Tetragonal CaYZn from first principles

This crystal was modelled from CaLaZn (I4mm) by replacing La by Y.

Our DFT code relaxed the cell in r2SCAN, with our DFT code's soft PAW datasets, plane waves to 500 eV, Gaussian smearing of 0.1 eV. A copy was also relaxed with the hybrid HSE06 (our DFT code).

Computing times, on virtual CPUs of a shared AMD EPYC server
Method | k-points | One run
r2SCAN (our DFT code) | 10×10×10 | 36 s on 1 CPU
r2SCAN+SOC (our DFT code) | 10×10×10 | 69 s on 1 CPU
rMS-RPBEl (VASP) | 10×10×10 | not given
HSE06 (our DFT code) | 8×8×8 | 27 s on 4 CPUs
One run is the wall time to compute the 3-atom cell from scratch, at fixed geometry with those k-points, plus any analysis of its bands, orbitals and charges, which differs between methods.

The plasma energy is the unscreened one, from the bands' slopes on the Fermi surface, which was sampled on a fine grid of its own, and not on the k-mesh. It is not the plasmon's energy, which is shifted by transitions between bands. Among metals that have been measured, Drude fits to optical data mostly come within 10% of such values for simple and noble metals. They are up to about 40% lower for transition metals and their compounds, and lower still for strongly correlated ones. The mean over directions is a root mean square. The resistivity is only the part that phonons cause in a perfect, ordered crystal, by the Boltzmann equation with harmonic phonons and no thermal expansion. In tests, half of 74 compounds measured 1.1 to 2 times r2SCAN's value, or 1.2 to 2.1 times PBEsol's, in part from their defects. A quarter measured more, carbides often several times as much, and a few about a third less than was computed. With a mean free path under about 3 nm a real metal's resistivity begins to saturate. That is left out, and may be why PBEsol puts titanium's and vanadium's about 25% high. Vanadium's is 60% high in r2SCAN, which makes its coupling too strong. The mean over directions is the inverse of the mean conductivity, and is near a polycrystal's value. HSE06 tends to make a metal's bands too wide and its moments too large, so a GGA is often nearer to measurement.

The crystal is tetragonal (I4mm). Its primitive cell in POSCAR format:
CaYZn
1.0
-3.6003 0 0
0 3.6003 0
1.8001 -1.8001 -6.5386
Ca Zn Y
1 1 1
Direct
0.0039 0.0039 0.0077
0.3564 0.3564 0.7127
0.7324 0.7324 0.4648

At 0 K, r2SCAN finds no imaginary vibration in a supercell of 192 atoms.

Property | r2SCAN | HSE06
Formation energy (eV/atom) | −0.194 | −0.168
Volume per atom (Å³) | 28.25 | 28.83
Resistivity from phonons at 300 K (mean over directions), in μΩ cm | 56.3 | n/a
Drude plasma energy (mean over directions), in eV | 2.98 | n/a

It has no band gap in r2SCAN. It has none in HSE06 either. PBEsol in our DFT code disagrees on the resistivity from phonons at 300 K (mean over directions), giving 88.2 μΩ cm.